Crystal record: CuBS2 (P21)

The starting structure is a calculated one from the Alexandria database (agm003616889).

VASP relaxed the cell in HSE06, with PBE PAW potentials (B, S, Cu), a 520 eV cutoff, Gaussian smearing of 0.02 eV, 25% exact exchange screened at 0.2 1/Å, and energies, forces and stresses corrected to twice the k-points along each axis by r2SCAN's change. That geometry also served for v2-sregTM (VASP). A copy was also relaxed with r2SCAN (VASP).

Computing times, on virtual CPUs of a shared AMD EPYC server
Method | k-points | One run
HSE06 (VASP) | 4×3×3 | 6.5 min on 6 CPUs
r2SCAN (VASP) | 6×5×4 | 5.3 min on 1 CPU
v2-sregTM (VASP) | 6×5×4 | 4.5 min on 1 CPU
mBJ (VASP) | 6×5×4 | 12 min on 1 CPU
DD-RSH-CAM (VASP) | 3×3×2 | 96 s on 4 CPUs
One run is the wall time to compute the 8-atom cell from scratch, at fixed geometry with those k-points, plus any analysis of its bands, orbitals and charges, which differs between methods. One run of DD-RSH-CAM (VASP) leaves out the run for its permittivity. Semilocal runs correct the energies, forces and stresses of HSE06 (VASP) for a coarse k-mesh, and a single run's time leaves them out.

The formation energy's elemental references include the S8 molecule. v2-sregTM is a simplified and regularised form of Tao and Mo's meta-GGA. v2-sregTM typically makes a semiconductor's gap 0.9 eV too narrow. The HSE06 k-mesh is coarse, which can put its gap about 0.05 eV off.

The crystal is monoclinic (P21). Its primitive cell in extended XYZ format, in Å:
8
Lattice="-0.1627 0 -3.9367 0 4.7937 0 6.8886 0 0.2009" pbc="T T T"
B 4.285 0.682 -0.233
B 2.441 3.079 -3.502
S 2.71 1.59 -0.649
S 4.016 3.987 -3.087
S 5.839 1.266 -0.867
S 0.887 3.663 -2.869
Cu 0.917 0.085 -0.873
Cu 5.809 2.482 -2.862

Property | HSE06 | r2SCAN | v2-sregTM
Band gap (eV) | 2.22 | 1.24 | 1.28
Formation energy (eV/atom) | −0.372 | −0.395 | n/a
Volume per atom (Å³) | 16.23 | 15.79 | n/a
Harmonic-mean electron mass (m_e) | n/a | 0.843 | n/a
Harmonic-mean hole mass (m_e) | 1.54 | 1.43 | 1.61

In HSE06 the gap is nearly direct. The machine-learned potential MACE-MPA-0 has no result, as it relaxes the parent to another structure.

A sample of this composition has been made, with a cell that fits I-42d (Kajiki et al., 2007).

At 0 K, PBEsol in the program VASP finds no imaginary vibration at the zone centre.